Cubic CuNiSb from first principles

CuNiSb was modelled from AuNiSb (F-43m) by replacing Au by Cu.

Our DFT code relaxed the cell in r2SCAN, with our DFT code's soft PAW datasets, plane waves to 500 eV, Gaussian smearing of 0.1 eV. A copy was also relaxed with the hybrid HSE06 (our DFT code).

Computing times, on virtual CPUs of a shared AMD EPYC server
Method | k-points | One run
r2SCAN (our DFT code) | 10×10×10 | 25 s on 1 CPU
MS1 (VASP) | 10×10×10 | not given
MS2 (VASP) | 10×10×10 | not given
HSE06 (our DFT code) | 8×8×8 | 48 s on 2 CPUs
PBEsol+DMFT (w2dynamics) | 18×18×18 | not given
One run is the wall time to compute the 3-atom cell from scratch, at fixed geometry with those k-points, plus any analysis of its bands, orbitals and charges, which differs between methods. DMFT's k-points and times are for primitive cells, which can have fewer atoms, and one run covers its bands and all the iterations of its loop.

The properties listed below are for a state with no moment on Ni. The plasma energy is the unscreened one, from the bands' slopes on the Fermi surface, which was sampled on a fine grid of its own, and not on the k-mesh. It is not the plasmon's energy, which is shifted by transitions between bands. Among metals that have been measured, Drude fits to optical data mostly come within 10% of such values for simple and noble metals. They are up to about 40% lower for transition metals and their compounds, and lower still for strongly correlated ones. The resistivity is only the part that phonons cause in a perfect, ordered crystal, by the Boltzmann equation with harmonic phonons and no thermal expansion. In tests, half of 74 compounds measured 1.1 to 2 times r2SCAN's value, or 1.2 to 2.1 times PBEsol's, in part from their defects. A quarter measured more, carbides often several times as much, and a few about a third less than was computed. HSE06 tends to make a metal's bands too wide and its moments too large, so a GGA is often nearer to measurement.

The crystal is cubic (F-43m). Its primitive cell in extended XYZ format, in Å:
3
Lattice="0 2.8894 2.8894 2.8894 0 2.8894 2.8894 2.8894 0" pbc="T T T"
Ni 0 0 0
Sb 1.445 1.445 1.445
Cu 4.334 4.334 4.334

At 0 K, r2SCAN finds no imaginary vibration in a supercell of 192 atoms.

Property | Method and value
Formation energy (eV/atom) | r2SCAN gives −0.094, HSE06 gives −0.161
Volume per atom (Å³) | r2SCAN gives 16.08, HSE06 gives 16.09
Resistivity from phonons at 300 K (mean over directions), in μΩ cm | r2SCAN gives 7.2
Drude plasma energy (mean over directions), in eV | r2SCAN gives 7.44

It has no band gap in r2SCAN, and the states at the Fermi level are mainly Ni d and Sb p. It has none in HSE06 either. Dynamical mean-field theory (PBEsol+DMFT in w2dynamics; U = 8.5 eV and J = 0.93 eV on Ni d; a static U of 2 eV on Sb p) describes the paramagnet at 600 K. Such results depend on U and J, and some true Mott insulators stay metals. The paramagnet is a Fermi liquid. It has a mass enhancement of 1.2 and no large unscreened d moment.